Relaxed structures: AuRhO2

In AuRhO2, every Au atom was replaced by Cu or Ag. Each began in the structure of AuRhO2, and the atoms and the lattice relaxed within its symmetry.

AuRhO2 (P63/mmc), relaxed in PBEsol (VASP):
{"group": "P6_3/mmc", "cell": {"a": 3.068, "c": 12.217}, "sites": [["Au", "2c", "1/3", "2/3", 0.25], ["O", "4f", "1/3", "2/3", 0.0813], ["Rh", "2a", 0, 0, 0]]}

CuRhO2 (P63/mmc), relaxed in r2SCAN (VASP):
{"group": "P6_3/mmc", "cell": {"a": 3.088, "c": 11.383}, "sites": [["Cu", "2c", "1/3", "2/3", 0.25], ["O", "4f", "1/3", "2/3", 0.089], ["Rh", "2a", 0, 0, 0]]}

CuRhO2 (P63/mmc), relaxed in PBEsol (VASP):
{"group": "P6_3/mmc", "cell": {"a": 3.07, "c": 11.305}, "sites": [["Cu", "2c", "1/3", "2/3", 0.25], ["O", "4f", "1/3", "2/3", 0.0883], ["Rh", "2a", 0, 0, 0]]}

AgRhO2 (P63/mmc), relaxed in r2SCAN (VASP) (doubtful: two programs disagree under PBEsol):
{"group": "P6_3/mmc", "cell": {"a": 3.079, "c": 12.45}, "sites": [["Ag", "2c", "1/3", "2/3", 0.25], ["O", "4f", "1/3", "2/3", 0.0812], ["Rh", "2a", 0, 0, 0]]}

AgRhO2 (P63/mmc), relaxed in PBEsol (VASP) (doubtful: two programs disagree under PBEsol):
{"group": "P6_3/mmc", "cell": {"a": 3.054, "c": 12.372}, "sites": [["Ag", "2c", "1/3", "2/3", 0.25], ["O", "4f", "1/3", "2/3", 0.0809], ["Rh", "2a", 0, 0, 0]]}

AgRhO2 (P63/mmc), held on the lattice of AuRhO2, relaxed in r2SCAN (VASP):
{"group": "P6_3/mmc", "cell": {"a": 3.099, "c": 12.254}, "sites": [["Ag", "2c", "1/3", "2/3", 0.25], ["O", "4f", "1/3", "2/3", 0.0806], ["Rh", "2a", 0, 0, 0]]}

AgRhO2 (P63/mmc), held on the lattice of AuRhO2, relaxed in PBEsol (VASP):
{"group": "P6_3/mmc", "cell": {"a": 3.068, "c": 12.217}, "sites": [["Ag", "2c", "1/3", "2/3", 0.25], ["O", "4f", "1/3", "2/3", 0.0805], ["Rh", "2a", 0, 0, 0]]}
